Computed properties of Ta5NbS8 (Pm)

Ta5NbS8 was modelled from Nb3S4 (P63/m) by replacing 83.3% of the Nb by Ta in an ordered pattern.

Method
Structure relaxed by r2SCAN in the program VASP. Relaxed separately: PBEsol (GPAW) and the machine-learned potential PET-MAD-S 1.6.

Computing times, on virtual CPUs of a shared Intel Xeon server
Method | k-points | One run
r2SCAN (VASP) | 4×4×9 | not given
r2SCAN (GPAW) | 4×4×9 | 5.9 min on 8 CPUs
PBEsol (GPAW) | 4×4×9 | 2.4 min on 8 CPUs
rMS-RPBEl (VASP) | 4×4×9 | not given
PET-MAD-S 1.6 | n/a | under 1 s on 1 CPU
One run is the wall time to compute the 14-atom cell from scratch, at fixed geometry with those k-points, plus any analysis of its bands, orbitals and charges, which differs between methods.

The formation energy's elemental references include the S8 molecule. The density of states is a broadened average over interpolated bands, and can be 20% or more from the value at the Fermi level itself.

Structure
The crystal is monoclinic (Pm). Its primitive cell in extended XYZ format, in Å:
14
Lattice="9.6588 -0.0065 0 -4.835 8.362 0 0 0 3.342" pbc="T T T"
S 0 5.569 0.835
S 4.829 2.778 2.506
S 1.959 2.381 0.835
S 2.827 5.973 2.506
S -1.091 2.903 2.506
S 5.929 5.454 0.835
S 6.603 0.506 0.835
S -1.775 7.852 2.506
Ta 4.158 0.927 0.835
Ta 0.673 7.432 2.506
Ta 1.282 4.045 2.506
Ta 6.773 3.122 0.835
Ta -1.944 5.233 2.506
Nb 3.545 4.313 0.835

Properties
Property | r2SCAN | PBEsol | PET-MAD-S 1.6
Formation energy (eV/atom) | −1.172 | −1.152 | −1.225
Volume per atom (Å³) | 19.27 | 18.66 | 19.16
Bulk modulus (GPa) | n/a | n/a | 94
Density of states within 0.4 eV of E_F (states/eV per atom) | 0.38 | 0.37 | n/a

It has no band gap in r2SCAN, and the states at the Fermi level are mainly Ta d.

Stability
At 0 K, PET-MAD-S 1.6 finds no imaginary vibration in a supercell of 56 atoms.